Relaxed structures: TiMoSe4

Sheets with different numbers of (100) layers were taken from layered TiMoSe4, stacked as in the bulk. Indices refer to the conventional cell of the ordered crystal (Cm). On the hexagonal axes of the simpler crystal in which Ti and Mo aren't told apart, (100) is of the type {0001}. Each sheet stands free in vacuum, and its atoms and in-plane lattice relaxed.

TiMoSe4 (Cm), relaxed in r2SCAN+D3(BJ)-ATM (our DFT code):
{"group": "Cm", "cell": {"a": 12.915, "b": 3.368, "c": 5.918, "beta": 99.27}, "sites": [["Mo", "2a", 0.4995, 0.5, 0.66], ["Se", "2a", 0.1256, 0.5, 0.8743], ["Se", "2a", 0.1297, 0, 0.3791], ["Se", "2a", 0.3704, 0.5, 0.287], ["Se", "2a", 0.3739, 0, 0.7862], ["Ti", "2a", 0.4999, 0, 0.1798]]}

TiMoSe4 (Cm), relaxed in LDA (CP2K):
{"group": "Cm", "cell": {"a": 12.372, "b": 3.32, "c": 5.829, "beta": 99.43}, "sites": [["Mo", "2a", 0.0006, 0, 0.3345], ["Se", "2a", 0.1328, 0.5, 0.2144], ["Se", "2a", 0.1331, 0, 0.7141], ["Se", "2a", 0.3663, 0.5, 0.62], ["Se", "2a", 0.368, 0, 0.1215], ["Ti", "2a", 0.0002, 0.5, 0.8291]]}

A sheet of TiMoSe4 (Cm), 1 layer, relaxed in r2SCAN+D3(BJ) (our DFT code):
6
Lattice="5.91 0 0 0 3.3613 0 0 0 16.3255" pbc="T T F"
Se 1.967 0 6.502
Se 4.905 1.681 6.545
Mo 3.908 0 8.159
Ti 1.062 1.681 8.159
Se 1.967 0 9.815
Se 4.905 1.681 9.773

A sheet of TiMoSe4 (Cm), 1 layer, relaxed in rVV10 (our DFT code):
6
Lattice="5.9906 0 0 0 3.4034 0 0 0 16.3255" pbc="T T F"
Se 1.994 0 6.485
Se 4.976 1.702 6.506
Mo 3.982 0 8.159
Ti 1.05 1.702 8.159
Se 1.994 0 9.832
Se 4.976 1.702 9.811

A sheet of TiMoSe4 (Cm), 1 layer, relaxed in r2SCAN+D3(BJ)-ATM (our DFT code):
6
Lattice="5.9145 0 0 0 3.3625 0 0 0 16.3255" pbc="T T F"
Se 1.97 0 6.506
Se 4.909 1.681 6.544
Mo 3.915 0 8.159
Ti 1.058 1.681 8.159
Se 1.97 0 9.811
Se 4.909 1.681 9.773

A sheet of TiMoSe4 (Cm), 1 layer, relaxed in LDA (CP2K):
6
Lattice="5.7987 0 0 0 3.3033 0 0 0 16.3255" pbc="T T F"
Se 1.926 0 6.515
Se 4.824 1.652 6.531
Mo 3.859 0 8.159
Ti 1.003 1.652 8.159
Se 1.926 0 9.802
Se 4.824 1.652 9.787

A sheet of TiMoSe4 (Cm), 2 layers, relaxed in r2SCAN+D3(BJ) (our DFT code):
12
Lattice="5.9097 0 0 0 3.3616 0 0 0 22.6668" pbc="T T F"
Se 1.967 0 6.499
Se 4.901 1.681 6.544
Mo 3.907 0 8.165
Ti 1.062 1.681 8.152
Se 1.969 0 9.809
Se 4.911 1.681 9.764
Se 3.87 0 12.887
Se 0.925 1.681 12.86
Ti 0.007 0 14.509
Mo 2.875 1.681 14.488
Se 3.858 0 16.117
Se 0.93 1.681 16.158

A sheet of TiMoSe4 (Cm), 2 layers, relaxed in rVV10 (our DFT code):
12
Lattice="5.9951 0 0 0 3.4074 0 0 0 22.6668" pbc="T T F"
Se 1.994 0 6.452
Se 4.974 1.704 6.483
Mo 3.976 0 8.14
Ti 1.058 1.704 8.123
Se 1.996 0 9.805
Se 4.987 1.704 9.775
Se 3.931 0 12.877
Se 0.938 1.704 12.862
Ti 5.988 0 14.537
Mo 2.927 1.704 14.512
Se 3.917 0 16.177
Se 0.944 1.704 16.208

A sheet of TiMoSe4 (Cm), 2 layers, relaxed in r2SCAN+D3(BJ)-ATM (our DFT code):
12
Lattice="5.9147 0 0 0 3.3637 0 0 0 22.6668" pbc="T T F"
Se 1.97 0 6.47
Se 4.906 1.682 6.517
Mo 3.909 0 8.135
Ti 1.067 1.682 8.124
Se 4.915 1.682 9.735
Se 1.972 0 9.781
Se 3.872 0 12.918
Se 0.925 1.682 12.885
Ti 0.013 0 14.537
Mo 2.871 1.682 14.518
Se 3.86 0 16.143
Se 0.929 1.682 16.189

A sheet of TiMoSe4 (Cm), 2 layers, relaxed in LDA (CP2K):
12
Lattice="5.806 0 0 0 3.3079 0 0 0 22.6668" pbc="T T F"
Se 1.929 0 6.603
Se 4.825 1.654 6.623
Ti 1.008 1.654 8.239
Mo 3.86 0 8.258
Se 1.934 0 9.889
Se 4.842 1.654 9.864
Se 3.813 0 12.784
Se 0.904 1.654 12.781
Ti 5.78 0 14.421
Mo 2.841 1.654 14.394
Se 3.797 0 16.037
Se 0.91 1.654 16.059

A sheet of TiMoSe4 (Cm), 3 layers, relaxed in r2SCAN+D3(BJ) (our DFT code):
18
Lattice="5.9084 0 0 0 3.3608 0 0 0 29.0081" pbc="T T F"
Se 1.966 0 6.505
Se 4.899 1.68 6.556
Mo 3.901 0 8.176
Ti 1.067 1.68 8.16
Se 1.968 0 9.82
Se 4.91 1.68 9.772
Se 3.867 0 12.895
Se 0.923 1.68 12.852
Ti 0.024 0 14.502
Mo 2.86 1.68 14.496
Se 3.864 0 16.104
Se 0.931 1.68 16.159
Se 5.791 0 19.188
Se 2.83 1.68 19.219
Mo 1.83 0 20.817
Ti 4.88 1.68 20.84
Se 2.816 1.68 22.445
Se 5.798 0 22.492

A sheet of TiMoSe4 (Cm), 3 layers, relaxed in rVV10 (our DFT code):
18
Lattice="6.0014 0 0 0 3.4094 0 0 0 29.0081" pbc="T T F"
Se 1.994 0 6.438
Se 4.974 1.705 6.466
Mo 3.982 0 8.126
Ti 1.049 1.705 8.105
Se 1.996 0 9.784
Se 4.99 1.705 9.759
Se 0.939 1.705 12.837
Se 3.93 0 12.852
Ti 5.992 0 14.502
Mo 2.932 1.705 14.495
Se 3.931 0 16.144
Se 0.948 1.705 16.174
Se 5.887 0 19.226
Se 2.88 1.705 19.232
Mo 1.884 0 20.867
Ti 4.929 1.705 20.896
Se 2.865 1.705 22.536
Se 5.893 0 22.561

A sheet of TiMoSe4 (Cm), 3 layers, relaxed in r2SCAN+D3(BJ)-ATM (our DFT code):
18
Lattice="5.9159 0 0 0 3.3644 0 0 0 29.0081" pbc="T T F"
Se 1.973 0 6.443
Se 4.909 1.682 6.493
Mo 3.911 0 8.112
Ti 1.069 1.682 8.097
Se 4.919 1.682 9.709
Se 1.974 0 9.756
Se 0.926 1.682 12.85
Se 3.872 0 12.893
Ti 0.024 0 14.502
Mo 2.865 1.682 14.497
Se 3.869 0 16.105
Se 0.932 1.682 16.158
Se 5.796 0 19.251
Se 2.829 1.682 19.284
Mo 1.827 0 20.883
Ti 4.883 1.682 20.903
Se 2.816 1.682 22.508
Se 5.801 0 22.554

A sheet of TiMoSe4 (Cm), 3 layers, relaxed in LDA (CP2K):
18
Lattice="5.8116 0 0 0 3.3111 0 0 0 29.0081" pbc="T T F"
Se 1.925 0 6.709
Se 4.821 1.656 6.73
Ti 1.002 1.656 8.342
Mo 3.857 0 8.367
Se 1.929 0 9.993
Se 4.841 1.656 9.969
Se 3.814 0 12.879
Se 0.906 1.656 12.872
Ti 5.791 0 14.501
Mo 2.844 1.656 14.495
Se 3.816 0 16.116
Se 0.917 1.656 16.144
Se 5.697 0 19.017
Se 2.798 1.656 19.019
Mo 1.825 0 20.624
Ti 4.764 1.656 20.658
Se 5.704 0 22.292
Se 2.78 1.656 22.271

A sheet of TiMoSe4 (Cm), 4 layers, relaxed in r2SCAN+D3(BJ) (our DFT code):
24
Lattice="5.9091 0 0 0 3.3617 0 0 0 35.3494" pbc="T T F"
Se 1.963 0 6.521
Se 4.895 1.681 6.572
Mo 3.897 0 8.192
Ti 1.062 1.681 8.176
Se 1.964 0 9.836
Se 4.906 1.681 9.787
Se 3.864 0 12.908
Se 0.92 1.681 12.865
Ti 0.019 0 14.514
Mo 2.858 1.681 14.511
Se 3.862 0 16.117
Se 0.927 1.681 16.17
Se 5.794 0 19.181
Se 2.83 1.681 19.223
Mo 1.824 0 20.822
Ti 4.893 1.681 20.831
Se 2.827 1.681 22.432
Se 5.803 0 22.486
Se 1.793 0 25.544
Se 4.756 1.681 25.514
Mo 0.795 1.681 27.141
Ti 3.842 0 27.165
Se 1.779 0 28.77
Se 4.762 1.681 28.815

A sheet of TiMoSe4 (Cm), 4 layers, relaxed in rVV10 (our DFT code):
24
Lattice="6.0067 0 0 0 3.4112 0 0 0 35.3494" pbc="T T F"
Se 1.995 0 6.441
Se 4.976 1.706 6.466
Mo 3.988 0 8.128
Ti 1.044 1.706 8.104
Se 1.997 0 9.781
Se 4.994 1.706 9.76
Se 3.926 0 12.842
Se 0.934 1.706 12.831
Ti 5.985 0 14.49
Mo 2.933 1.706 14.488
Se 3.93 0 16.135
Se 0.943 1.706 16.159
Se 5.893 0 19.193
Se 2.88 1.706 19.203
Mo 1.885 0 20.843
Ti 4.936 1.706 20.855
Se 5.903 0 22.521
Se 2.88 1.706 22.495
Se 1.827 0 25.571
Se 4.838 1.706 25.569
Ti 3.872 0 27.238
Mo 0.834 1.706 27.206
Se 1.811 0 28.877
Se 4.844 1.706 28.898

A sheet of TiMoSe4 (Cm), 4 layers, relaxed in r2SCAN+D3(BJ)-ATM (our DFT code):
24
Lattice="5.9166 0 0 0 3.3649 0 0 0 35.3494" pbc="T T F"
Se 1.97 0 6.42
Se 4.906 1.682 6.469
Mo 3.908 0 8.088
Ti 1.066 1.682 8.074
Se 1.971 0 9.732
Se 4.916 1.682 9.686
Se 0.925 1.682 12.826
Se 3.87 0 12.871
Ti 0.023 0 14.478
Mo 2.864 1.682 14.475
Se 3.869 0 16.082
Se 0.931 1.682 16.135
Se 5.801 0 19.214
Se 2.832 1.682 19.258
Mo 1.824 0 20.859
Ti 4.899 1.682 20.866
Se 5.808 0 22.523
Se 2.828 1.682 22.469
Se 1.79 0 25.648
Se 4.757 1.682 25.615
Mo 0.788 1.682 27.246
Ti 3.844 0 27.267
Se 1.777 0 28.872
Se 4.763 1.682 28.918

A sheet of TiMoSe4 (Cm), 4 layers, relaxed in LDA (CP2K):
24
Lattice="5.8167 0 0 0 3.3138 0 0 0 35.3494" pbc="T T F"
Se 1.92 0 6.835
Se 4.817 1.657 6.852
Mo 3.856 0 8.49
Ti 0.993 1.657 8.463
Se 1.924 0 10.112
Se 4.838 1.657 10.092
Se 3.808 0 12.992
Se 0.899 1.657 12.984
Ti 5.788 0 14.61
Mo 2.838 1.657 14.608
Se 3.813 0 16.224
Se 0.91 1.657 16.251
Se 5.706 0 19.104
Se 2.8 1.657 19.112
Mo 1.827 0 20.723
Ti 4.777 1.657 20.733
Se 2.801 1.657 22.344
Se 5.717 0 22.373
Se 1.782 0 25.238
Se 4.686 1.657 25.237
Mo 0.81 1.657 26.842
Ti 3.75 0 26.877
Se 1.764 0 28.489
Se 4.692 1.657 28.508
